Relaxed structures: Cr2O5

Sheets with different numbers of (001) layers were taken from layered Cr2O5, stacked as in the bulk. Each sheet stands free in vacuum, and its atoms and in-plane lattice relaxed.

Cr2O5 (Pmmn), relaxed in rev-vdW-DF2 (VASP) (doubtful):
{"group": "Pmmn", "origin": 2, "cell": {"a": 3.551, "b": 11.047, "c": 4.558}, "sites": [["Cr", "4e", 0.25, 0.5991, 0.3807], ["O", "2b", 0.25, 0.75, 0.4881], ["O", "4e", 0.25, 0.0676, 0.5063], ["O", "4e", 0.25, 0.6029, 0.0365]]}

A sheet of Cr2O5 (Pmmn), 1 layer, relaxed in rev-vdW-DF2 (VASP) (doubtful):
14
Lattice="3.5606 0 0 0 8.7094 0 0 0 17.2257" pbc="T T F"
O 1.78 2.564 6.234
O 1.78 6.146 6.234
O 1.78 0 7.014
Cr 1.78 1.665 7.513
Cr 1.78 7.045 7.513
O 0 1.596 8.155
O 0 7.113 8.155
O 1.78 2.759 9.07
O 1.78 5.951 9.07
Cr 0 2.69 9.712
Cr 0 6.019 9.712
O 0 4.355 10.212
O 0 1.791 10.992
O 0 6.919 10.992

A sheet of Cr2O5 (Pmmn), 2 layers, relaxed in rev-vdW-DF2 (VASP) (doubtful):
28
Lattice="3.5557 0 0 0 10.9276 0 0 0 21.783" pbc="T T F"
O 1.778 1.765 6.385
O 1.778 9.163 6.385
Cr 1.778 1.69 7.947
Cr 1.778 9.238 7.947
O 1.778 0 8.351
O 0 2.004 8.502
O 0 8.923 8.502
O 1.778 3.484 8.633
O 0 5.464 8.625
O 1.778 7.444 8.633
Cr 0 3.809 9.157
Cr 0 7.119 9.157
O 0 3.858 10.725
O 0 7.07 10.725
O 1.778 1.606 11.058
O 1.778 9.321 11.058
Cr 1.778 1.655 12.626
Cr 1.778 9.272 12.626
O 0 1.98 13.15
O 0 8.948 13.15
O 1.778 0 13.158
O 1.778 3.459 13.281
O 1.778 7.468 13.281
O 0 5.464 13.432
Cr 0 3.774 13.836
Cr 0 7.154 13.836
O 0 3.699 15.398
O 0 7.229 15.398
